Relaxed structures: Rb3NaBe2F8

The amount of Li in Rb3NaBe2F8 was varied, by putting it in place of one Be atom in cells of 56 and 28 atoms. In each cell the atoms and the lattice relaxed.

Li substituting for Be in Rb3NaBe2F8 (P-3m1), 12.5% Li, spin-polarized, relaxed in r2SCAN:
56
Lattice="-2.8483 4.9987 7.4696 2.9048 -4.9661 7.4696 11.5065 0.0001 0.0437" pbc="T T T"
F 1.639 0.915 2.386
F 4.178 0.939 2.41
F 7.393 0.947 2.408
F 9.925 0.941 2.377
Rb 2.95 -1.618 2.575
Na 0.03 -0.011 3.72
Na 5.795 0.024 3.776
F 8.684 -3.087 5.035
Rb 8.74 1.724 5.016
Rb 11.538 -3.303 5.099
F 2.899 -3.088 5.121
F 1.652 -0.927 5.121
F 4.183 -0.907 5.132
F 7.389 -0.9 5.125
F 9.927 -0.914 5.091
F 0.054 1.649 5.092
Rb 2.846 1.733 5.057
F 5.791 1.867 5.125
Be 2.917 -1.638 5.711
Be 8.665 -1.641 5.656
Li -0.034 3.302 5.733
Be 5.788 3.342 5.656
F 8.688 -1.685 7.176
F 2.926 -1.632 7.233
F 5.762 3.384 7.176
Rb 8.832 -4.866 7.436
Rb 2.87 -4.82 7.419
Rb 0.137 -0.087 7.419
Rb 5.629 -0.071 7.452
F -0.93 2.784 7.561
F 5.815 -3.416 7.762
F 11.537 -3.304 7.772
F 2.826 1.762 7.762
F 8.873 1.801 7.777
Be 5.807 -3.327 9.276
Be 11.562 -3.29 9.291
Be 2.898 1.71 9.276
Be 8.735 1.722 9.37
F 7.422 0.963 9.661
F 5.794 -1.839 9.795
F 11.559 -1.824 9.846
F 4.181 0.955 9.795
Rb 8.679 -1.653 9.89
F 1.641 0.978 9.856
F 9.941 0.959 9.93
F 8.678 3.147 9.93
F 2.931 3.165 9.879
Rb 5.784 3.36 9.89
Rb 2.92 -1.636 10.085
Na 0.034 0.048 11.19
Na 5.794 0.024 11.207
F 7.45 -0.885 12.504
Rb 2.952 1.614 12.527
F 9.953 -0.894 12.561
F 1.484 -0.761 12.562
F 4.39 -0.787 12.75

Li substituting for Be in Rb3NaBe2F8 (P-3m1), 12.5% Li, spin-polarized, relaxed in PBEsol:
56
Lattice="-2.8728 4.9951 7.4639 2.8894 -4.9855 7.4639 11.5237 -0.0005 0.0129" pbc="T T T"
F 9.934 0.936 2.339
F 1.636 0.917 2.422
F 4.18 0.936 2.383
F 7.395 0.943 2.397
Rb 2.926 -1.637 2.574
Na 5.793 0.018 3.748
Na 11.533 -0.046 3.736
F 8.691 -3.096 4.974
F 0.061 1.682 5.049
Rb 2.865 1.717 5.041
Rb 8.743 1.721 5.027
Rb 11.558 -3.308 5.075
F 4.185 -0.911 5.138
F 7.393 -0.906 5.092
F 5.793 1.866 5.092
F 2.9 -3.104 5.153
F 1.643 -0.927 5.153
F 9.937 -0.912 5.158
Be 8.652 -1.667 5.646
Be 5.763 3.336 5.646
Be 2.917 -1.643 5.735
Li -0.019 3.316 5.825
F 8.586 -1.795 7.163
F 5.619 3.343 7.163
F 2.948 -1.625 7.257
Rb 8.842 -4.876 7.416
Rb 5.69 -0.042 7.425
Rb 2.991 -4.914 7.454
Rb 0.121 0.057 7.454
F -0.646 2.954 7.523
F 5.745 -3.538 7.729
F 11.486 -3.349 7.731
F 8.738 1.718 7.729
F 2.69 1.754 7.729
Be 5.782 -3.371 9.244
Be 2.853 1.702 9.244
Be 11.546 -3.315 9.251
Be 8.689 1.69 9.276
F 5.778 -1.863 9.705
F 4.157 0.945 9.705
F 7.378 0.933 9.689
F 11.548 -1.84 9.803
Rb 8.667 -1.67 9.847
F 2.909 3.157 9.847
Rb 5.769 3.351 9.847
F 9.911 0.932 9.873
F 1.621 0.963 9.886
F 8.644 3.127 9.873
Rb 2.889 -1.659 10.023
Na 5.793 0.018 11.119
Na 11.498 0.035 11.2
F 7.435 -0.901 12.438
F 1.495 -0.783 12.513
Rb 2.928 1.628 12.505
F 9.95 -0.914 12.622
F 4.361 -0.809 12.652

Li substituting for Be in Rb3NaBe2F8 (P-3m1), 25% Li, spin-polarized, relaxed in r2SCAN:
28
Lattice="5.7572 -0.0189 -0.0078 -2.895 4.9753 0.0063 -0.0203 0.0072 15.0677" pbc="T T T"
Rb -2.797 4.919 0.005
F 2.691 1.74 0.25
Be 2.856 1.65 1.756
F 4.161 0.897 2.179
F 1.632 0.898 2.392
F 2.898 3.088 2.387
Rb -0.003 3.301 2.473
Na 5.726 -0.007 3.617
F -0.148 1.754 4.989
F 1.266 4.195 4.986
Rb 2.746 1.714 5.082
F -1.553 4.197 5.26
Li -0.069 3.34 5.873
Rb 5.57 0.086 7.54
F 0.496 3.015 7.546
F 2.974 1.579 7.874
Be 2.836 1.661 9.4
F 1.556 0.935 9.929
F 2.826 3.132 9.927
F 4.086 0.939 10.039
Rb -0.055 3.331 10.116
Na 5.727 -0.008 11.322
F -1.296 4.047 12.646
Rb 2.854 1.651 12.658
F -0.023 1.852 12.726
F 1.241 4.043 12.73
Be -0.044 3.323 13.287
F -0.135 3.371 14.794

Li substituting for Be in Rb3NaBe2F8 (P-3m1), 25% Li, spin-polarized, relaxed in PBEsol:
28
Lattice="5.775 -0.0239 0.0007 -2.9082 4.9879 -0.001 0.0019 -0.0018 15.0677" pbc="T T T"
F 2.642 1.777 0.251
Be 2.886 1.641 1.753
F 4.211 0.876 2.092
F 1.682 0.873 2.418
F 2.95 3.07 2.413
Rb 0.028 3.291 2.451
Na 5.747 -0.011 3.636
F -0.19 1.79 4.958
F 1.22 4.227 4.96
Rb 2.72 1.737 5.122
F -1.607 4.235 5.323
Li -0.101 3.364 5.882
Rb 5.547 0.103 7.544
F 0.511 3.01 7.534
F 3.032 1.563 7.877
Be 2.863 1.65 9.405
F 1.575 0.922 9.917
F 2.847 3.125 9.929
F 4.109 0.928 10.064
Rb -0.038 3.324 10.086
Na 2.862 4.962 11.328
F -1.262 4.037 12.616
Rb 2.898 1.636 12.67
F 0.013 1.836 12.746
F 1.281 4.034 12.757
Be -0.018 3.316 13.287
F -0.159 3.387 14.797
Rb -2.739 4.894 15.063
